Relaxed structures: NbMnRu2

In NbMnRu2, a fraction x of the Nb atoms was replaced by Cr. Every composition used one cell of 12 atoms with 3 of these sites, and the atoms and the lattice relaxed.

NbMnRu2 (C2/m), spin-polarized, relaxed in PBEsol:
{"group": "C2/m", "cell": {"a": 5.983, "b": 5.981, "c": 3.183, "beta": 90.01}, "sites": [["Mn", "2b", 0, 0.5, 0], ["Nb", "2a", 0, 0, 0], ["Ru", "4f", 0.25, 0.25, 0.5]]}

CrMnRu2 (C2/m), spin-polarized, relaxed in PBEsol:
{"group": "C2/m", "cell": {"a": 5.909, "b": 5.91, "c": 2.931, "beta": 90.02}, "sites": [["Cr", "2a", 0, 0, 0], ["Mn", "2b", 0, 0.5, 0], ["Ru", "4f", 0.25, 0.25, 0.5]]}
